Relaxed structures: ZnTe

In ZnTe, every Zn atom was replaced by Mg or Cd. Each began in the structure of ZnTe, and the atoms and the lattice relaxed within its symmetry.

MgTe (P63mc), relaxed in LDA (SIESTA):
{"group": "P6_3mc", "cell": {"a": 4.542, "c": 7.372}, "sites": [["Mg", "2b", "1/3", "2/3", 0.999], ["Te", "2b", "1/3", "2/3", 0.376]]}

CdTe (P63mc), relaxed in r2SCAN+D3(BJ) (GPAW):
{"group": "P6_3mc", "cell": {"a": 4.589, "c": 7.534}, "sites": [["Cd", "2b", "1/3", "2/3", 0.0005], ["Te", "2b", "1/3", "2/3", 0.3745]]}
